Relaxed structures from a DFT study of interstitial O in Si3N4 (P31c)

They can include metastable forms and reference structures, such as a clean host or a free molecule. Learned potentials proposed many of the starting structures, and made any amorphous part.

A periodic cell (N48OSi36), relaxed in r2SCAN:
85
Lattice="3.8763 -6.7139 5.6197 -7.7525 0 5.6197 -3.8763 -6.7139 -5.6197" pbc="T T T"
N -3.97 -6.624 -4.059
N -2.889 -8.47 -2.609
N -6.37 -6.68 -2.602
N -2.664 -4.582 -2.62
N -5.089 -9.282 -1.273
N -8.802 -6.408 -1.303
N -1.058 -6.395 -1.298
N -5.636 -4.366 -1.305
N -1.173 -2.618 -1.301
N -1.623 -11.25 -1.22
Si -5.583 -6.081 -1.172
Si -2.59 -5.564 -1.191
Si -3.683 -8.295 -1.108
N -3.964 -6.608 -1.115
Si -1.373 -9.974 -0.066
Si -6.209 -9.604 0.002
Si -8.005 -7.265 -0.017
Si -0.236 -7.255 -0.027
Si -5.247 -3.276 -0.027
Si -2.308 -2.88 -0.009
N -2.649 -8.79 0.166
N -6.373 -6.724 0.209
N -2.656 -4.563 0.203
N -1.194 -10.734 1.513
N -5.583 -9.014 1.521
Si -10.392 -7.702 1.534
N -8.836 -6.96 1.48
N -1.035 -6.983 1.511
N -5.042 -4.099 1.505
N -1.693 -2.302 1.525
Si 0.259 -11.66 1.61
Si -2.567 -7.814 1.618
Si -5.529 -7.277 1.627
N -3.891 -6.7 1.636
Si -3.555 -5 1.618
Si -1.678 -0.568 1.638
N -3.907 -11.179 2.464
N -7.773 -4.473 2.475
N 0.06 -4.425 2.546
Si -4.13 -12.866 2.784
Si -2.343 -10.505 2.775
Si -5.255 -10.148 2.792
Si -8.011 -6.159 2.783
Si -0.225 -6.137 2.794
Si 1.741 -4.098 2.803
Si -6.192 -3.843 2.781
Si -9.123 -3.439 2.786
Si -1.312 -3.4 2.812
N -6.526 -11.327 2.989
N -2.7 -8.824 2.997
N -6.36 -6.684 3.007
N 1.44 -6.654 2.989
N -2.591 -4.593 2.991
N -6.53 -2.161 3.01
O -9.441 -9.238 3.128
N -5.054 -9.327 4.323
N -1.036 -6.426 4.308
N -5.58 -4.399 4.312
Si -6.46 -12.306 4.429
Si -3.582 -8.405 4.429
N -3.887 -6.699 4.434
Si -5.523 -6.129 4.43
Si -2.555 -5.59 4.411
Si -7.429 -1.743 4.427
Si 2.261 -6.233 4.478
N -0.015 -8.968 5.284
N -7.763 -8.939 5.314
N -3.913 -2.254 5.345
Si -6.199 -9.595 5.601
Si -0.256 -7.287 5.594
Si -5.256 -3.306 5.624
N -6.567 -11.28 5.808
N -2.64 -8.83 5.808
N 1.381 -6.79 5.822
N -6.34 -6.742 5.808
N -2.618 -4.59 5.803
N -6.533 -2.132 5.843
N -5.037 -4.317 7.025
N -5.577 -9.027 7.133
N -1.045 -7.028 7.129
Si -2.557 -7.872 7.246
Si -5.503 -7.296 7.224
N -3.86 -6.765 7.243
Si -3.515 -5.085 7.193
N -3.858 -6.767 10.053

A periodic cell (N48OSi36, charge -1, atomic moments summing to 0.8 μB), relaxed in r2SCAN:
85
Lattice="3.8763 -6.7139 5.6197 -7.7525 0 5.6197 -3.8763 -6.7139 -5.6197" pbc="T T T"
N -3.884 -6.712 -3.92
N -2.674 -8.847 -2.542
N -6.332 -6.745 -2.53
N -2.652 -4.609 -2.536
N -1.682 -11.108 -1.218
N -5.035 -9.331 -1.214
N -8.777 -6.409 -1.233
N -1.056 -6.412 -1.224
N -5.607 -4.413 -1.236
N -1.174 -2.629 -1.21
Si -3.56 -8.413 -1.109
N -3.89 -6.717 -1.114
Si -5.521 -6.148 -1.117
Si -2.578 -5.594 -1.115
Si -5.268 -3.277 0.045
Si -1.322 -9.966 0.052
Si -6.19 -9.594 0.064
Si -7.985 -7.268 0.053
Si -0.243 -7.234 0.08
Si -2.324 -2.896 0.054
N -2.622 -8.817 0.269
N -6.336 -6.761 0.268
N -2.687 -4.582 0.269
N -1.158 -10.784 1.591
N -5.572 -9.042 1.621
N -8.79 -7.016 1.585
N -1.058 -7.026 1.617
N -5.055 -4.095 1.582
N -1.687 -2.316 1.577
Si 0.303 -11.715 1.685
Si -10.32 -7.834 1.691
Si -2.587 -7.84 1.714
Si -5.52 -7.292 1.708
N -3.895 -6.71 1.681
Si -3.577 -5.008 1.7
Si -1.628 -0.588 1.693
N -3.839 -11.288 2.385
N -7.782 -4.468 2.559
N 0.008 -4.466 2.556
Si -4.094 -12.937 2.841
Si -2.334 -10.543 2.842
Si -5.2 -10.309 2.768
Si -7.989 -6.153 2.87
Si -0.212 -6.156 2.863
Si -6.193 -3.852 2.882
Si 1.581 -3.822 2.866
Si -9.136 -3.438 2.873
Si -1.339 -3.427 2.859
N -6.517 -11.397 3.025
N -2.751 -8.867 3.077
N 1.417 -6.701 3.11
N -6.347 -6.647 3.059
N -2.618 -4.565 3.06
N -6.557 -2.149 3.085
N -4.789 -9.964 4.415
N -3.787 -6.637 4.442
N -0.995 -6.373 4.402
N -5.567 -4.429 4.4
Si -6.445 -12.309 4.503
Si -3.676 -8.427 4.538
Si -5.489 -6.232 4.546
Si 2.243 -6.134 4.516
Si -2.521 -5.551 4.484
Si -7.452 -1.713 4.504
O -5.354 -8.127 4.927
N -0.022 -8.962 5.352
N -7.734 -8.929 5.35
N -3.889 -2.241 5.366
Si -6.111 -9.582 5.622
Si -0.231 -7.27 5.665
Si -5.242 -3.293 5.66
N -6.596 -11.288 5.875
N -2.665 -8.84 5.888
N 1.417 -6.746 5.899
N -2.654 -4.566 5.891
N -6.513 -2.116 5.889
N -6.454 -6.498 6.026
N -5.618 -9.041 7.242
N -1.045 -7.068 7.2
N -5.03 -4.083 7.208
Si -2.591 -7.863 7.305
Si -5.555 -7.296 7.314
N -3.914 -6.742 7.281
Si -3.588 -5.047 7.276
N -3.885 -6.727 10.126

A periodic cell (N48OSi36, charge +1, atomic moments summing to 0.7 μB), relaxed in r2SCAN:
85
Lattice="3.8763 -6.7139 5.6197 -7.7525 0 5.6197 -3.8763 -6.7139 -5.6197" pbc="T T T"
N -3.897 -6.739 -3.967
N -2.674 -8.859 -2.569
N -6.355 -6.733 -2.585
N -2.593 -4.655 -2.605
N -1.707 -11.134 -1.256
N -5.046 -9.345 -1.268
N -1.011 -6.423 -1.268
N -5.595 -4.435 -1.266
N -0.886 -2.825 -1.286
N -3.878 -6.732 -1.157
N -8.793 -6.42 -1.241
Si -5.515 -6.184 -1.163
Si -2.549 -5.636 -1.18
Si -3.567 -8.437 -1.147
Si -1.362 -10.007 0.022
Si -6.186 -9.614 0.018
Si -7.98 -7.285 0.028
Si -0.227 -7.286 0.016
Si -1.984 -3.07 -0.034
Si -5.457 -3.39 0.071
N -2.644 -8.849 0.243
N -6.331 -6.753 0.233
N -2.642 -4.621 0.224
N -5.563 -9.045 1.545
N -1.038 -7.031 1.548
N -1.713 -2.341 1.5
N -1.166 -10.827 1.558
N -8.778 -7.039 1.558
Si -3.555 -5.032 1.641
N -5.035 -4.121 1.553
Si -1.653 -0.593 1.637
Si 0.307 -11.75 1.654
Si -2.565 -7.851 1.662
Si -10.308 -7.844 1.669
Si -5.506 -7.313 1.658
N -3.877 -6.726 1.657
N -7.7 -4.522 2.428
N -3.889 -11.198 2.522
N -0.011 -4.466 2.481
Si -2.319 -10.546 2.816
Si -5.253 -10.171 2.825
Si -7.955 -6.19 2.814
Si -0.225 -6.15 2.795
Si -6.167 -3.843 2.849
Si 1.567 -3.83 2.827
Si -9.048 -3.515 2.774
Si -1.364 -3.446 2.827
Si -4.117 -12.875 2.861
N -6.52 -11.337 3.044
N -6.319 -6.721 3.049
N 1.408 -6.692 3.032
N -2.662 -4.579 3.03
N -6.45 -2.139 3.034
N -2.666 -8.857 3.064
N -1.048 -6.33 4.333
N -5.067 -9.346 4.35
N -5.569 -4.418 4.374
Si -6.454 -12.322 4.471
Si -3.612 -8.421 4.458
N -3.887 -6.72 4.469
Si -5.521 -6.153 4.477
Si 2.235 -6.154 4.453
Si -2.608 -5.566 4.45
Si -7.337 -1.717 4.453
O 0.689 -9.066 4.585
N -7.767 -8.971 5.335
N -0.394 -8.808 5.344
N -3.874 -2.252 5.32
Si -6.198 -9.622 5.639
Si -0.3 -7.041 5.683
Si -5.214 -3.29 5.652
N -6.564 -11.31 5.849
N 1.377 -6.732 5.849
N -2.762 -8.873 5.896
N -6.338 -6.762 5.857
N -2.69 -4.586 5.852
N -6.471 -2.112 5.868
N -5.568 -9.056 7.18
N -1.088 -6.963 7.186
N -5.04 -4.105 7.18
Si -2.597 -7.837 7.286
Si -5.522 -7.318 7.28
N -3.901 -6.726 7.289
Si -3.578 -5.027 7.282
N -3.888 -6.752 10.087

A periodic cell (N48OSi36, charge -1, atomic moments summing to 0.8 μB), relaxed in r2SCAN:
85
Lattice="3.8763 -6.7139 5.6197 -7.7525 0 5.6197 -3.8763 -6.7139 -5.6197" pbc="T T T"
N -3.898 -6.728 -4.003
N -2.67 -8.867 -2.62
N -6.341 -6.738 -2.619
N -2.619 -4.63 -2.636
N -5.254 -4.487 -1.466
N -1.712 -11.131 -1.308
N -5.043 -9.358 -1.31
N -8.804 -6.43 -1.303
N -1.032 -6.418 -1.303
N -1.21 -2.613 -1.3
Si -3.56 -8.456 -1.189
N -3.848 -6.771 -1.193
Si -5.465 -6.186 -1.229
Si -2.57 -5.607 -1.193
Si -1.362 -10.002 -0.033
Si -6.19 -9.608 -0.028
Si -7.969 -7.253 -0.03
Si -0.234 -7.271 -0.023
Si -5.472 -3.357 -0.033
Si -2.391 -2.904 -0.036
N -2.645 -8.858 0.205
N -6.307 -6.765 0.166
N -2.668 -4.606 0.196
N -1.168 -10.825 1.478
N -5.564 -9.039 1.501
N -8.788 -7.018 1.502
N -1.039 -7.037 1.511
N -5.056 -4.1 1.532
N -1.717 -2.339 1.494
Si 0.302 -11.737 1.61
Si -2.57 -7.856 1.63
Si -10.323 -7.841 1.619
Si -5.51 -7.301 1.611
N -3.883 -6.726 1.618
Si -3.59 -5.012 1.609
Si -1.659 -0.608 1.6
N -3.861 -11.185 2.507
N -7.764 -4.468 2.513
N -0.015 -4.489 2.461
Si -4.087 -12.869 2.809
Si -2.274 -10.553 2.796
Si -5.221 -10.146 2.8
Si -7.987 -6.158 2.784
Si -0.243 -6.176 2.793
Si -6.19 -3.814 2.796
Si 1.554 -3.839 2.779
Si -1.372 -3.458 2.771
Si -9.119 -3.441 2.787
N -6.507 -11.307 3.005
N -2.663 -8.864 3.024
N -6.346 -6.689 2.988
N 1.399 -6.703 2.998
N -2.648 -4.611 2.998
N -6.573 -2.123 3.015
N -5.107 -9.252 4.291
N -1.044 -6.404 4.323
N -5.585 -4.398 4.33
Si -6.447 -12.312 4.425
N -3.904 -6.706 4.414
Si 2.212 -6.156 4.432
Si -5.522 -6.138 4.418
Si -2.582 -5.602 4.425
Si -7.477 -1.708 4.439
Si -3.577 -8.427 4.457
O -3.133 -10.759 5.239
N -7.773 -8.957 5.282
N -0.102 -9.012 5.308
N -3.888 -2.236 5.287
Si -6.195 -9.602 5.583
Si -0.294 -7.328 5.606
Si -5.241 -3.27 5.595
N -6.554 -11.294 5.805
N -2.581 -8.594 5.827
N 1.379 -6.785 5.798
N -6.346 -6.735 5.81
N -2.687 -4.579 5.81
N -6.527 -2.119 5.816
N -5.575 -9.03 7.12
N -5.045 -4.078 7.132
Si -5.519 -7.291 7.235
N -1.026 -6.977 7.165
Si -3.575 -4.992 7.244
Si -2.559 -7.765 7.285
N -3.906 -6.677 7.282
N -3.9 -6.715 10.063

A periodic cell (N48OSi36, charge +1, net moment 1 μB), relaxed in HSE06:
85
Lattice="3.8763 -6.7139 5.6197 -7.7525 0 5.6197 -3.8763 -6.7139 -5.6197" pbc="T T T"
N -3.884 -6.71 -3.992
N -2.703 -8.863 -2.62
N -6.328 -6.682 -2.608
N -2.634 -4.599 -2.612
N -1.696 -11.123 -1.298
N -5.044 -9.339 -1.289
N -8.776 -6.42 -1.291
N -1.041 -6.38 -1.285
N -5.555 -4.403 -1.287
N -1.167 -2.616 -1.285
Si -3.583 -8.414 -1.199
N -3.883 -6.716 -1.178
Si -5.516 -6.14 -1.177
Si -2.586 -5.578 -1.182
Si -1.461 -10.054 0.004
Si -6.185 -9.604 -0.009
Si -7.98 -7.273 -0.008
Si -0.24 -7.127 0.017
Si -5.221 -3.278 -0.005
Si -2.31 -2.885 -0.005
N -2.628 -8.825 0.191
N -6.334 -6.749 0.207
N -2.684 -4.573 0.204
N -1.135 -10.767 1.52
N -5.548 -9.033 1.516
N -8.796 -7.009 1.517
N -1.021 -7.045 1.535
N -5.045 -4.105 1.521
N -1.688 -2.317 1.522
Si 0.324 -11.735 1.624
Si -10.32 -7.838 1.623
Si -2.574 -7.842 1.632
Si -5.508 -7.298 1.628
N -3.877 -6.716 1.631
Si -3.57 -5.011 1.633
Si -1.637 -0.584 1.632
N -3.862 -11.193 2.481
N -7.76 -4.476 2.486
N -0.01 -4.489 2.487
Si -4.099 -12.879 2.797
Si -2.302 -10.541 2.818
Si -5.219 -10.169 2.781
Si -7.982 -6.162 2.788
Si -0.23 -6.165 2.825
Si -6.186 -3.827 2.796
Si 1.555 -3.831 2.776
Si -9.103 -3.444 2.818
Si -1.355 -3.443 2.798
N -6.472 -11.359 2.991
N -2.667 -8.855 3.011
N -6.335 -6.686 3.014
N 1.416 -6.692 3.014
N -2.625 -4.612 3.011
N -6.563 -2.144 3.01
O -7.725 -8.913 3.787
N -5.013 -9.352 4.328
N -1.039 -6.421 4.337
N -5.567 -4.399 4.326
Si -6.428 -12.33 4.421
Si -3.545 -8.411 4.439
N -3.88 -6.718 4.442
Si 2.246 -6.159 4.439
Si -5.502 -6.126 4.429
Si -2.564 -5.591 4.44
Si -7.439 -1.71 4.442
N -7.717 -8.912 5.144
N -0.003 -8.953 5.303
N -3.878 -2.242 5.311
Si -6.069 -9.666 5.628
Si -0.23 -7.272 5.617
Si -5.223 -3.279 5.609
N -6.549 -11.298 5.807
N -2.625 -8.83 5.825
N -6.336 -6.727 5.824
N 1.418 -6.741 5.825
N -2.682 -4.577 5.82
N -6.502 -2.117 5.822
N -5.601 -9.031 7.147
N -1.033 -7.02 7.143
N -5.044 -4.114 7.138
N -3.884 -6.726 7.248
Si -3.564 -5.024 7.243
Si -2.559 -7.841 7.252
Si -5.512 -7.285 7.251
N -3.878 -6.721 10.061

A periodic cell (N48OSi36), relaxed in HSE06:
85
Lattice="3.8763 -6.7139 5.6197 -7.7525 0 5.6197 -3.8763 -6.7139 -5.6197" pbc="T T T"
N -3.89 -6.731 -3.984
N -2.683 -8.868 -2.602
N -6.336 -6.695 -2.606
N -2.634 -4.618 -2.615
N -1.695 -11.126 -1.28
N -5.041 -9.343 -1.281
N -8.798 -6.425 -1.285
N -1.014 -6.399 -1.28
N -5.559 -4.416 -1.285
N -1.159 -2.657 -1.279
Si -3.566 -8.43 -1.174
N -3.87 -6.726 -1.181
Si -5.505 -6.15 -1.181
Si -2.564 -5.601 -1.179
Si -1.336 -10 -0.005
Si -6.195 -9.593 -0.005
Si -0.222 -7.278 0.004
Si -7.974 -7.247 0
Si -5.259 -3.293 0.001
Si -2.318 -2.904 0.004
N -2.616 -8.831 0.201
N -6.298 -6.817 0.181
N -2.667 -4.594 0.207
O -7.752 -4.487 0.969
N -1.175 -10.82 1.532
N -5.565 -9.046 1.533
N -8.792 -7.057 1.537
N -1.031 -7.027 1.529
N -5.015 -4.096 1.538
N -1.694 -2.328 1.528
Si 0.289 -11.744 1.624
Si -10.332 -7.857 1.632
Si -2.558 -7.852 1.632
Si -5.497 -7.316 1.624
N -3.873 -6.728 1.636
Si -3.552 -5.029 1.633
Si -1.645 -0.594 1.632
N -7.76 -4.486 2.431
N -3.883 -11.199 2.506
N -0.007 -4.486 2.497
Si -4.106 -12.882 2.812
Si -2.313 -10.552 2.811
Si -5.229 -10.166 2.812
Si -7.984 -6.237 2.806
Si -0.232 -6.169 2.809
Si -6.13 -3.805 2.806
Si 1.564 -3.841 2.81
Si -9.164 -3.415 2.806
Si -1.351 -3.448 2.808
N -6.509 -11.328 3.014
N -2.681 -8.864 3.015
N -6.33 -6.693 3.004
N 1.414 -6.692 3.017
N -2.625 -4.614 3.018
N -6.561 -2.144 3.004
N -5.042 -9.33 4.334
N -1.035 -6.418 4.338
N -5.599 -4.403 4.341
Si -6.451 -12.319 4.439
Si -3.568 -8.415 4.44
N -3.888 -6.712 4.439
Si -5.515 -6.143 4.44
Si 2.234 -6.146 4.446
Si -2.564 -5.598 4.447
Si -7.446 -1.714 4.44
N -7.744 -8.957 5.31
N -0.01 -8.977 5.31
N -3.894 -2.237 5.31
Si -6.166 -9.632 5.618
Si -0.242 -7.291 5.614
Si -5.233 -3.276 5.623
N -6.628 -11.299 5.802
N -2.593 -8.771 5.801
N 1.412 -6.769 5.82
N -6.335 -6.738 5.825
N -2.69 -4.573 5.821
N -6.521 -2.127 5.825
N -5.047 -4.103 7.149
N -5.591 -9.02 7.155
Si -2.562 -7.826 7.243
N -1.029 -7.02 7.152
Si -5.515 -7.286 7.251
N -3.884 -6.714 7.255
Si -3.569 -5.012 7.251
N -3.89 -6.733 10.059

A periodic cell (N48OSi36, charge -1, net moment 1 μB), relaxed in HSE06:
85
Lattice="3.8763 -6.7139 5.6197 -7.7525 0 5.6197 -3.8763 -6.7139 -5.6197" pbc="T T T"
N -3.944 -6.72 -4
N -2.706 -8.852 -2.647
N -6.351 -6.713 -2.608
N -2.65 -4.613 -2.615
N -1.682 -11.123 -1.303
N -5.045 -9.338 -1.306
N -8.79 -6.431 -1.325
N -1.026 -6.436 -1.29
N -5.569 -4.42 -1.3
N -1.165 -2.654 -1.312
Si -3.565 -8.423 -1.2
N -3.884 -6.726 -1.191
Si -5.519 -6.155 -1.181
Si -2.546 -5.616 -1.204
Si -1.333 -9.998 -0.023
Si -6.177 -9.59 -0.008
Si -8.005 -7.253 0.004
Si -0.214 -7.27 -0.018
Si -5.221 -3.304 -0.015
Si -2.307 -2.916 -0.036
N -2.615 -8.84 0.176
N -6.344 -6.744 0.209
N -2.673 -4.598 0.187
N -9.033 -6.765 1.339
N -1.166 -10.823 1.507
N -5.462 -9.05 1.487
N -1.021 -7.031 1.516
N -5.027 -4.115 1.513
N -1.705 -2.333 1.501
Si 0.31 -11.746 1.615
Si -2.559 -7.852 1.607
Si -10.378 -7.824 1.583
N -3.865 -6.738 1.607
Si -3.56 -5.042 1.616
Si -1.671 -0.598 1.621
Si -5.525 -7.31 1.652
O -7.752 -8.043 2.339
N -3.871 -11.212 2.48
N -7.755 -4.59 2.506
N 0.007 -4.485 2.483
Si -4.11 -12.895 2.782
Si -2.303 -10.557 2.787
Si -5.212 -10.165 2.78
Si -7.927 -6.395 2.766
Si -0.214 -6.172 2.785
Si -6.196 -3.928 2.802
Si 1.58 -3.822 2.783
Si -9.07 -3.517 2.779
Si -1.346 -3.45 2.784
N -6.492 -11.33 2.996
N -2.665 -8.868 2.997
N 1.428 -6.708 3.004
N -6.157 -6.511 3.018
N -2.614 -4.621 2.998
N -6.569 -2.205 2.987
N -5.029 -9.342 4.316
N -1.013 -6.418 4.319
Si -6.436 -12.325 4.425
Si -3.551 -8.426 4.426
Si 2.247 -6.149 4.429
Si -2.535 -5.592 4.436
N -5.526 -4.376 4.361
Si -7.444 -1.741 4.411
N -3.828 -6.722 4.474
Si -5.443 -6.097 4.48
N -7.741 -8.957 5.319
N -0.003 -8.976 5.279
N -3.877 -2.224 5.311
Si -6.174 -9.612 5.599
Si -0.231 -7.294 5.59
Si -5.217 -3.26 5.624
N -6.582 -11.29 5.791
N -2.619 -8.853 5.807
N -6.308 -6.761 5.822
N 1.405 -6.756 5.805
N -2.665 -4.572 5.816
N -6.532 -2.144 5.812
N -5.536 -9.066 7.133
N -1.032 -7.048 7.123
N -5.039 -4.127 7.131
Si -2.56 -7.88 7.244
Si -5.494 -7.328 7.247
Si -3.558 -5.028 7.239
N -3.865 -6.737 7.256
N -3.877 -6.742 10.05

A periodic cell (N48OSi36, charge -2), relaxed in HSE06:
85
Lattice="3.8763 -6.7139 5.6197 -7.7525 0 5.6197 -3.8763 -6.7139 -5.6197" pbc="T T T"
N -3.891 -6.707 -3.973
N -2.676 -8.821 -2.598
N -6.366 -6.713 -2.557
N -2.63 -4.593 -2.61
N -9.021 -6.641 -1.402
N -1.725 -11.099 -1.284
N -5.004 -9.364 -1.284
N -1.056 -6.406 -1.276
N -5.355 -4.341 -1.341
N -1.181 -2.612 -1.272
Si -3.598 -8.357 -1.178
Si -2.62 -5.586 -1.178
N -3.936 -6.669 -1.15
Si -5.72 -6.082 -1.011
O -7.208 -5.531 -0.3
Si -1.374 -9.975 -0.008
Si -6.191 -9.334 0.025
Si -0.241 -7.262 -0.007
Si -7.904 -7.081 -0.042
Si -5.21 -3.263 -0.021
Si -2.31 -2.875 0.016
N -2.631 -8.796 0.205
N -6.073 -7.384 0.166
N -2.675 -4.564 0.22
N -1.183 -10.807 1.511
N -8.782 -6.99 1.519
N -1.027 -7.019 1.537
N -5.047 -4.102 1.52
N -1.696 -2.301 1.542
Si 0.296 -11.724 1.638
Si -10.305 -7.818 1.621
Si -3.567 -5.016 1.643
N -5.513 -9.133 1.66
Si -2.553 -7.841 1.651
Si -5.441 -7.423 1.731
N -3.851 -6.719 1.708
Si -1.654 -0.562 1.685
N -7.767 -4.476 2.535
N -0.011 -4.465 2.473
N -3.861 -11.234 2.602
Si -2.28 -10.557 2.844
Si -7.995 -6.163 2.806
Si -0.247 -6.139 2.812
Si -6.198 -3.828 2.8
Si 1.55 -3.795 2.799
Si -9.107 -3.436 2.822
Si -1.354 -3.428 2.822
Si -4.142 -12.921 2.869
Si -5.213 -10.228 2.895
N -6.547 -11.318 3.046
N -2.674 -8.86 3.031
N -6.331 -6.676 3.014
N 1.39 -6.681 3.027
N -2.631 -4.59 3.018
N -6.606 -2.151 3.001
N -5.582 -4.39 4.338
Si -6.497 -12.356 4.429
N -5.033 -9.332 4.387
N -1.045 -6.374 4.35
Si -3.561 -8.405 4.46
N -3.878 -6.694 4.475
Si -5.513 -6.119 4.451
Si 2.191 -6.121 4.465
Si -2.576 -5.521 4.486
Si -7.456 -1.691 4.452
N -7.76 -8.953 5.314
N 0.006 -8.915 5.341
N -3.953 -2.178 5.3
Si -6.189 -9.618 5.635
Si -0.242 -7.236 5.634
Si -5.234 -3.236 5.61
N -6.57 -11.307 5.818
N -2.616 -8.81 5.833
N -6.345 -6.736 5.831
N -2.708 -4.471 5.824
N -6.563 -2.128 5.847
N 1.395 -6.708 5.866
N -1.056 -6.993 7.141
N -5.063 -4.077 7.148
N -5.582 -9.02 7.165
Si -3.563 -4.961 7.234
Si -2.574 -7.817 7.265
Si -5.519 -7.278 7.265
N -3.892 -6.686 7.264
N -3.963 -6.72 10.085

A periodic cell (N48OSi36, charge +2), relaxed in HSE06:
85
Lattice="3.8763 -6.7139 5.6197 -7.7525 0 5.6197 -3.8763 -6.7139 -5.6197" pbc="T T T"
N -3.878 -6.712 -3.998
N -2.686 -8.86 -2.625
N -6.324 -6.684 -2.603
N -2.66 -4.566 -2.627
N -1.774 -11.18 -1.297
N -5.031 -9.35 -1.289
N -8.774 -6.392 -1.284
N -1.05 -6.336 -1.306
N -1.166 -2.608 -1.278
Si -3.586 -8.407 -1.228
N -3.874 -6.716 -1.18
Si -5.515 -6.151 -1.167
Si -2.602 -5.55 -1.199
N -5.56 -4.415 -1.242
Si -6.187 -9.601 -0.011
Si -7.979 -7.266 -0.011
Si -0.262 -7.012 0.022
Si -5.214 -3.277 0.023
Si -2.308 -2.887 0
Si -1.916 -10.368 0.134
N -2.631 -8.86 0.186
N -6.33 -6.757 0.209
N -2.683 -4.576 0.205
N -5.541 -9.033 1.514
N -8.794 -6.997 1.512
N -1.029 -7.041 1.528
N -5.036 -4.108 1.538
N -1.685 -2.317 1.525
Si 0.316 -11.737 1.612
N -1.206 -10.852 1.558
Si -2.564 -7.854 1.645
Si -10.312 -7.833 1.615
Si -5.5 -7.3 1.625
N -3.864 -6.73 1.625
Si -3.565 -5.019 1.635
Si -1.631 -0.589 1.637
N -3.854 -11.194 2.454
N -7.761 -4.459 2.478
N -0.019 -4.499 2.466
Si -4.094 -12.885 2.8
Si -5.216 -10.174 2.769
Si -0.236 -6.17 2.83
Si -7.975 -6.141 2.769
Si -6.182 -3.821 2.801
Si 1.535 -3.829 2.754
Si -9.102 -3.433 2.825
Si -1.361 -3.449 2.792
Si -2.314 -10.556 2.893
N -6.483 -11.342 2.996
N -2.63 -8.861 3.022
N -6.326 -6.67 3.003
N 1.402 -6.726 2.997
N -2.623 -4.618 3.013
N -6.55 -2.139 3.018
O -7.653 -8.828 3.806
N -4.953 -9.387 4.317
N -1.033 -6.416 4.345
N -5.568 -4.395 4.334
Si -6.439 -12.32 4.417
Si -3.517 -8.408 4.443
N -3.872 -6.721 4.44
Si 2.238 -6.231 4.417
Si -5.481 -6.112 4.408
Si -2.56 -5.589 4.445
Si -7.428 -1.716 4.445
N -7.471 -8.674 4.985
N 0 -8.956 5.31
N -3.878 -2.236 5.312
Si -5.987 -9.674 5.63
Si -0.236 -7.28 5.625
Si -5.217 -3.277 5.613
N -6.593 -11.257 5.789
N -2.615 -8.824 5.835
N -6.329 -6.722 5.808
N 1.415 -6.742 5.829
N -2.675 -4.575 5.822
N -6.497 -2.12 5.826
N -5.577 -9.027 7.146
N -5.042 -4.116 7.147
Si -5.499 -7.293 7.246
N -1.031 -7.016 7.151
N -3.881 -6.721 7.248
Si -3.559 -5.022 7.241
Si -2.554 -7.837 7.26
N -3.876 -6.726 10.055

A periodic cell (N48OSi36, charge +1, net moment 1 μB), relaxed in DD-RSH-CAM:
85
Lattice="3.8763 -6.7139 5.6197 -7.7525 0 5.6197 -3.8763 -6.7139 -5.6197" pbc="T T T"
N -3.882 -6.711 -3.998
N -2.707 -8.863 -2.626
N -6.326 -6.671 -2.619
N -2.627 -4.607 -2.617
N -1.696 -11.121 -1.295
N -5.046 -9.339 -1.287
N -8.774 -6.42 -1.286
N -1.038 -6.383 -1.287
N -5.556 -4.4 -1.286
N -1.168 -2.617 -1.28
Si -3.585 -8.414 -1.204
N -3.882 -6.716 -1.184
Si -5.513 -6.138 -1.183
Si -2.585 -5.581 -1.185
Si -1.461 -10.053 0.009
Si -6.187 -9.604 -0.005
Si -7.978 -7.274 -0.004
Si -0.24 -7.128 0.02
Si -5.221 -3.277 -0.003
Si -2.312 -2.887 -0.001
N -2.624 -8.818 0.184
N -6.33 -6.754 0.195
N -2.691 -4.574 0.198
N -1.133 -10.769 1.523
N -5.551 -9.035 1.522
N -8.793 -7.01 1.521
N -1.019 -7.047 1.537
N -5.045 -4.101 1.525
N -1.69 -2.318 1.525
Si 0.326 -11.737 1.622
Si -10.319 -7.837 1.618
Si -2.574 -7.842 1.629
Si -5.508 -7.299 1.62
N -3.877 -6.718 1.625
Si -3.571 -5.014 1.628
Si -1.633 -0.585 1.627
N -3.861 -11.193 2.498
N -7.761 -4.472 2.503
N -0.012 -4.489 2.504
Si -4.101 -12.878 2.801
Si -2.303 -10.538 2.819
Si -5.219 -10.173 2.786
Si -7.979 -6.157 2.789
Si -0.227 -6.165 2.827
Si -6.187 -3.827 2.801
Si 1.553 -3.833 2.78
Si -9.104 -3.443 2.823
Si -1.357 -3.444 2.801
N -6.472 -11.362 2.986
N -2.679 -8.854 3.005
N -6.33 -6.677 3.003
N 1.421 -6.683 3.007
N -2.62 -4.62 3.003
N -6.57 -2.145 3.002
O -7.726 -8.936 3.82
N -5.019 -9.349 4.329
N -1.037 -6.418 4.339
N -5.567 -4.397 4.331
Si -6.428 -12.331 4.416
Si -3.548 -8.41 4.437
N -3.882 -6.718 4.436
Si 2.248 -6.158 4.435
Si -5.502 -6.125 4.424
Si -2.566 -5.593 4.437
Si -7.44 -1.708 4.436
N -7.722 -8.916 5.164
N -0.003 -8.953 5.32
N -3.878 -2.242 5.326
Si -6.07 -9.668 5.633
Si -0.228 -7.272 5.618
Si -5.223 -3.277 5.613
N -6.554 -11.298 5.802
N -2.619 -8.822 5.817
N 1.422 -6.75 5.817
N -6.334 -6.736 5.815
N -2.69 -4.576 5.812
N -6.497 -2.108 5.813
N -1.029 -7.021 7.145
N -5.044 -4.11 7.141
N -5.604 -9.031 7.151
Si -2.559 -7.838 7.247
Si -5.51 -7.285 7.247
N -3.884 -6.724 7.241
Si -3.564 -5.024 7.239
N -3.877 -6.72 10.056
